Relaxed structures: Hf2GeSiO8

One point defect at a time was put into Hf2GeSiO8: O vacancy (next to 1 Ge, 1 Hf and 1 Si); O interstitial; H interstitial. The perfect cell has 24 atoms. Its lattice was held, and the atoms relaxed.

Hf2GeSiO8 (Cmmm), relaxed in r2SCAN:
{"group": "Cmmm", "cell": {"a": 6.412, "b": 6.569, "c": 6.003}, "sites": [["Ge", "2c", 0, 0.5, 0.5], ["Hf", "4k", 0, 0, 0.2461], ["O", "4g", 0.2214, 0, 0], ["O", "4h", 0.2113, 0, 0.5], ["O", "8n", 0, 0.3193, 0.2373], ["Si", "2b", 0, 0.5, 0]]}

Hf2GeSiO8 (Cmmm), relaxed in PBEsol:
{"group": "Cmmm", "cell": {"a": 6.429, "b": 6.57, "c": 5.998}, "sites": [["Ge", "2c", 0, 0.5, 0.5], ["Hf", "4k", 0, 0, 0.246], ["O", "4g", 0.2204, 0, 0], ["O", "4h", 0.2103, 0, 0.5], ["O", "8n", 0, 0.3189, 0.2367], ["Si", "2b", 0, 0.5, 0]]}

Hf2GeSiO8 (Cmmm), relaxed in r2SCAN+D3(BJ)-ATM:
{"group": "Cmmm", "cell": {"a": 6.403, "b": 6.558, "c": 5.996}, "sites": [["Ge", "2c", 0, 0.5, 0.5], ["Hf", "4k", 0, 0, 0.2461], ["O", "4g", 0.2216, 0, 0], ["O", "4h", 0.2115, 0, 0.5], ["O", "8n", 0, 0.3193, 0.2374], ["Si", "2b", 0, 0.5, 0]]}

A neutral O vacancy (next to 1 Ge, 1 Hf and 1 Si) in Hf2GeSiO8 (Cmmm), 24-atom cell, relaxed in r2SCAN:
23
Lattice="6.412 0 0 0 -6.5686 0 -3.206 3.2843 -6.0032" pbc="T T T"
Si 3.206 -0.24 -5.724
O 0 -2.034 -4.798
O 0 2.077 -4.803
Hf 0 0.152 -4.566
Hf 3.206 -3.488 -4.535
O 3.206 1.043 -4.499
O 3.206 -1.334 -4.44
O 1.857 -3.374 -3.021
O 4.555 -3.374 -3.021
Ge 0 -2.62 -2.961
O -1.343 0.01 -3.012
O 1.343 0.01 -3.012
Ge 3.206 -0.088 -2.92
Hf 3.206 -3.347 -1.52
O 3.206 -1.247 -1.478
Hf 0 0.31 -1.496
O 3.206 -5.439 -1.428
O 0 -4.381 -1.178
O 1.374 -0.093 -0.072
O 5.038 -0.093 -0.072
O 1.713 -3.222 -0.012
O 4.699 -3.222 -0.012
Si 3.206 -0.039 -0.029

A neutral O vacancy (next to 1 Ge, 1 Hf and 1 Si) in Hf2GeSiO8 (Cmmm), 24-atom cell, relaxed in PBEsol:
23
Lattice="6.4295 0 0 0 -6.5697 0 -3.2147 3.2849 -5.998" pbc="T T T"
Si 3.215 -0.228 -5.72
O 0 -2 -4.842
O 0 2.114 -4.744
Hf 0 0.159 -4.561
Hf 3.215 -3.489 -4.529
O 3.215 1.044 -4.482
O 3.215 -1.341 -4.44
O 1.884 -3.375 -3.014
O 4.546 -3.375 -3.014
Ge 0 -2.661 -3.003
O -1.332 -0.021 -3.005
O 1.332 -0.021 -3.005
Ge 3.215 -0.104 -2.915
Hf 3.215 -3.359 -1.517
O 3.215 -1.257 -1.454
Hf 0 0.319 -1.489
O 3.215 -5.445 -1.439
O 0 -4.37 -1.186
O 1.374 -0.098 -0.075
O 5.056 -0.098 -0.075
O 1.719 -3.2 -0.009
O 4.711 -3.2 -0.009
Si 3.215 -0.035 -0.033

A neutral O vacancy (next to 1 Ge, 1 Hf and 1 Si) in Hf2GeSiO8 (Cmmm), 24-atom cell, relaxed in r2SCAN+D3(BJ)-ATM:
23
Lattice="6.403 0 0 0 -6.5576 0 -3.2015 3.2788 -5.9959" pbc="T T T"
Si 3.201 -0.239 -5.721
O 0 -2.03 -4.79
O 0 2.074 -4.794
Hf 0 0.15 -4.56
Hf 3.201 -3.481 -4.529
O 3.201 1.042 -4.494
O 3.201 -1.332 -4.437
O 1.851 -3.367 -3.017
O 4.552 -3.367 -3.017
Ge 0 -2.616 -2.951
O -1.342 0.009 -3.009
O 1.342 0.009 -3.009
Ge 3.201 -0.088 -2.917
Hf 3.201 -3.342 -1.518
O 3.201 -1.246 -1.476
Hf 0 0.306 -1.495
O 3.201 -5.429 -1.426
O 0 -4.373 -1.182
O 1.373 -0.093 -0.072
O 5.03 -0.093 -0.072
O 1.71 -3.215 -0.014
O 4.693 -3.215 -0.014
Si 3.201 -0.039 -0.028

A neutral O interstitial in Hf2GeSiO8 (Cmmm), 24-atom cell, relaxed in r2SCAN:
25
Lattice="6.412 0 0 0 -6.5686 0 -3.206 3.2843 -6.0032" pbc="T T T"
O -1.358 0.177 -5.98
Si 3.254 0.136 -5.908
O 0.039 -1.998 -4.716
O 0.035 2.198 -4.699
Hf 3.132 -3.145 -4.605
O 3.177 -1.074 -4.561
Hf 0.068 0.142 -4.562
O 3.206 1.29 -4.569
Ge -0.046 -3.126 -3.23
O 4.494 -3.025 -3.135
O -1.336 -0.155 -3.103
O 1.808 -3.244 -3.036
O 1.388 0.04 -3.02
Ge 3.246 0.021 -3.012
O -0.468 -4.597 -2.124
O 3.197 -5.345 -1.491
Hf 3.22 -3.253 -1.539
O 0.019 -2.14 -1.468
O 3.192 -1.153 -1.478
Hf 0.021 -0.084 -1.537
O 0.343 -4.57 -0.96
O 4.668 -3.232 -0.073
Si 3.185 0.027 -0.105
O 4.976 0.037 -0.123
O 1.422 -0.054 -0.003

A neutral O interstitial in Hf2GeSiO8 (Cmmm), 24-atom cell, relaxed in PBEsol:
25
Lattice="6.4295 0 0 0 -6.5697 0 -3.2147 3.2849 -5.998" pbc="T T T"
O -1.356 0.173 -5.979
O -1.796 3.232 -5.992
Si -3.163 0.14 -5.902
O 0.044 -1.995 -4.721
O 0.036 2.194 -4.697
Hf 3.132 -3.147 -4.601
O 3.186 -1.077 -4.561
Hf 0.07 0.141 -4.559
O 3.22 1.295 -4.561
Ge -0.047 -3.123 -3.228
O 4.5 -3.02 -3.136
O -1.33 -0.165 -3.103
O 1.818 -3.248 -3.028
O 1.388 0.044 -3.019
Ge 3.259 0.021 -3.009
O -0.49 -4.597 -2.109
O 3.204 -5.343 -1.485
Hf 3.236 -3.255 -1.539
O 0.022 -2.137 -1.462
O 3.196 -1.157 -1.475
Hf 0.026 -0.081 -1.536
O 0.344 -4.573 -0.966
O 4.678 -3.23 -0.073
Si 3.192 0.027 -0.105
O 4.994 0.034 -0.129

A neutral O interstitial in Hf2GeSiO8 (Cmmm), 24-atom cell, relaxed in r2SCAN+D3(BJ)-ATM:
25
Lattice="6.403 0 0 0 -6.5576 0 -3.2015 3.2788 -5.9959" pbc="T T T"
O -1.356 0.178 -5.973
Si 3.251 0.136 -5.901
O 0.04 -1.993 -4.712
O 0.035 2.194 -4.692
Hf 3.126 -3.14 -4.599
O 3.172 -1.072 -4.556
Hf 0.069 0.142 -4.557
O 3.202 1.288 -4.561
Ge -0.047 -3.119 -3.225
O 4.488 -3.017 -3.132
O -1.334 -0.158 -3.1
O 1.804 -3.24 -3.031
O 1.387 0.04 -3.016
Ge 3.242 0.022 -3.008
O -0.471 -4.59 -2.121
O 3.193 -5.336 -1.489
Hf 3.216 -3.248 -1.537
O 0.02 -2.137 -1.467
O 3.186 -1.151 -1.476
Hf 0.022 -0.084 -1.535
O 0.344 -4.563 -0.96
O 4.664 -3.226 -0.074
Si 3.18 0.027 -0.105
O 4.967 0.036 -0.124
O 1.42 -0.054 -0.001

A neutral H interstitial in Hf2GeSiO8 (Cmmm), 24-atom cell, relaxed in r2SCAN:
25
Lattice="6.412 0 0 0 -6.5686 0 -3.206 3.2843 -6.0032" pbc="T T T"
O -1.376 0.011 -5.982
O 1.498 0.115 -5.959
O 1.799 -3.304 -5.932
O -1.748 -3.197 -5.941
Si 0.041 -3.215 -5.847
O 3.222 -1.122 -4.659
O 3.291 1.279 -4.625
Hf 3.246 -3.182 -4.481
O 0.082 -2.017 -4.498
Hf 0.042 0.101 -4.483
O 0.017 2.182 -4.456
Ge 3.238 0.084 -3.184
O -1.338 0.007 -2.963
Ge 0.065 -3.177 -2.947
O 1.927 -3.237 -2.915
O 4.611 -3.162 -2.949
O 1.394 0.066 -2.94
O 0.003 -4.377 -1.409
Hf 3.321 -3.465 -1.411
O 0.119 -1.996 -1.391
Hf -0.012 0.125 -1.439
O 3.291 -5.412 -1.241
H 2.146 -1.34 -1.215
O 3.116 -1.267 -1.152
Si 0.065 -3.197 -0.026

A neutral H interstitial in Hf2GeSiO8 (Cmmm), 24-atom cell, relaxed in PBEsol:
25
Lattice="6.4295 0 0 0 -6.5697 0 -3.2147 3.2849 -5.998" pbc="T T T"
O -1.366 0.007 -5.977
O 1.496 0.127 -5.952
O 1.805 -3.311 -5.932
O -1.753 -3.193 -5.942
Si 0.04 -3.218 -5.845
O 3.228 -1.127 -4.649
O 3.308 1.279 -4.609
Hf 3.255 -3.186 -4.476
O 0.089 -2.012 -4.507
Hf 0.043 0.101 -4.477
O 0.012 2.179 -4.464
Ge 3.246 0.078 -3.139
O -1.332 -0.003 -2.956
Ge 0.069 -3.173 -2.941
O 1.94 -3.246 -2.912
O 4.622 -3.152 -2.948
O 1.388 0.072 -2.934
O -0.002 -4.376 -1.396
Hf 3.336 -3.463 -1.411
O 0.137 -1.988 -1.377
Hf -0.012 0.131 -1.433
O 3.304 -5.423 -1.269
H 2.118 -1.348 -1.226
O 3.107 -1.264 -1.193
Si 0.069 -3.195 -0.008

A neutral H interstitial in Hf2GeSiO8 (Cmmm), 24-atom cell, relaxed in r2SCAN+D3(BJ)-ATM:
25
Lattice="6.403 0 0 0 -6.5576 0 -3.2015 3.2788 -5.9959" pbc="T T T"
O -1.373 0.008 -5.974
O 1.497 0.12 -5.951
O 1.793 -3.302 -5.926
O -1.742 -3.187 -5.935
Si 0.04 -3.211 -5.842
O 3.215 -1.119 -4.649
O 3.291 1.278 -4.612
Hf 3.241 -3.175 -4.475
O 0.085 -2.013 -4.496
Hf 0.042 0.1 -4.476
O 0.014 2.177 -4.452
Ge 3.234 0.086 -3.169
O -1.339 0 -2.957
Ge 0.066 -3.171 -2.943
O 1.923 -3.234 -2.911
O 4.607 -3.15 -2.946
O 1.396 0.066 -2.934
O 0 -4.369 -1.405
Hf 3.318 -3.458 -1.409
O 0.123 -1.991 -1.386
Hf -0.013 0.125 -1.436
O 3.288 -5.409 -1.254
H 2.138 -1.342 -1.222
O 3.107 -1.264 -1.162
Si 0.066 -3.191 -0.021
